Relaxed structures: ZnSnAsSb

In ZnSnAsSb, a fraction x of the As atoms was replaced by Bi. Every composition used one cell of 8 atoms with 2 of these sites, and the atoms and the lattice relaxed.

ZnSnAsSb (Cc), relaxed in PBEsol (GPAW):
{"group": "Cc", "cell": {"a": 8.562, "b": 8.563, "c": 7.408, "beta": 125.1}, "sites": [["As", "4a", 0.3497, 0.1375, 0.2509], ["Sb", "4a", 0.3758, 0.3895, 0.7492], ["Sn", "4a", 0.4756, 0.1154, 0.9999], ["Zn", "4a", 0.0001, 0.1391, 0.0001]]}

ZnSnAsSb (Cc), relaxed in SG4 (VASP):
{"group": "Cc", "cell": {"a": 8.562, "b": 8.563, "c": 7.406, "beta": 125.08}, "sites": [["As", "4a", 0.3495, 0.1371, 0.2509], ["Sb", "4a", 0.3759, 0.3901, 0.7491], ["Sn", "4a", 0.4751, 0.1155, 0.9999], ["Zn", "4a", 0.0006, 0.1403, 0.0002]]}

ZnSnAsSb (Cc), relaxed in AM05 (SIESTA):
{"group": "Cc", "cell": {"a": 8.659, "b": 8.661, "c": 7.513, "beta": 125.13}, "sites": [["As", "4a", 0.3506, 0.1353, 0.2506], ["Sb", "4a", 0.3748, 0.3894, 0.7495], ["Sn", "4a", 0.4757, 0.1165, 0.9998], ["Zn", "4a", 0.5, 0.3586, 0.5002]]}

Zn2Sn2BiAsSb2 (P1), relaxed in SG4 (VASP):
8
Lattice="4.3611 -4.3566 0.0088 4.4055 4.4009 -0.002 -4.3625 -0.0296 6.2422" pbc="T T T"
Bi 4.71 -1.281 1.554
Sb -0.02 -0.949 1.572
Sn 2.323 -0.96 3.14
Zn 2.43 3.228 3.283
Sb -2.192 1.032 4.697
As 2.357 1.211 4.671
Zn -0.082 -3.372 6.094
Sn 0.203 1.102 6.224

Zn2Sn2BiAsSb2 (P1), relaxed in r2SCAN (VASP):
8
Lattice="4.4026 -4.3996 0.0024 4.4316 4.4284 -0.0022 -4.4009 -0.0176 6.2785" pbc="T T T"
Bi 4.709 -1.273 1.562
Sb -0.02 -0.969 1.577
Sn 2.322 -0.97 3.164
Zn 2.421 3.243 3.289
Sb -2.195 1.041 4.718
As 2.384 1.211 4.7
Zn -0.054 -3.389 6.134
Sn 0.212 1.122 6.249

Zn2Sn2BiAsSb2 (P1), relaxed in AM05 (SIESTA):
8
Lattice="4.412 -4.4079 0.0019 4.4643 4.4601 -0.0047 -4.4241 -0.0306 6.3357" pbc="T T T"
Bi 4.744 -1.267 1.572
Sb -0.018 -0.966 1.592
Sn 2.34 -0.983 3.178
Zn 2.457 3.262 3.333
As 2.377 1.209 4.735
Sb -2.203 1.049 4.765
Zn -0.084 -3.399 6.175
Sn 0.201 1.129 6.315

ZnSnBiSb (Cc), relaxed in SG4 (VASP):
{"group": "Cc", "cell": {"a": 8.989, "b": 8.996, "c": 7.806, "beta": 124.92}, "sites": [["Bi", "4a", 0.1515, 0.3992, 0.7509], ["Sb", "4a", 0.1218, 0.1307, 0.2481], ["Sn", "4a", 0.2586, 0.1291, 0.9989], ["Zn", "4a", 0.2672, 0.3559, 0.5022]]}

ZnSnBiSb (Cc), relaxed in r2SCAN (VASP):
{"group": "Cc", "cell": {"a": 9.061, "b": 9.067, "c": 7.869, "beta": 125.05}, "sites": [["Bi", "4a", 0.1507, 0.3945, 0.7508], ["Sb", "4a", 0.1231, 0.1332, 0.2488], ["Sn", "4a", 0.2581, 0.1259, 0.9991], ["Zn", "4a", 0.2671, 0.3606, 0.5014]]}

ZnSnBiSb (Cc), relaxed in AM05 (SIESTA):
{"group": "Cc", "cell": {"a": 9.11, "b": 9.118, "c": 7.916, "beta": 124.94}, "sites": [["Bi", "4a", 0.1499, 0.395, 0.7512], ["Sb", "4a", 0.1236, 0.1311, 0.2482], ["Sn", "4a", 0.2584, 0.1268, 0.999], ["Zn", "4a", 0.2671, 0.3585, 0.5017]]}
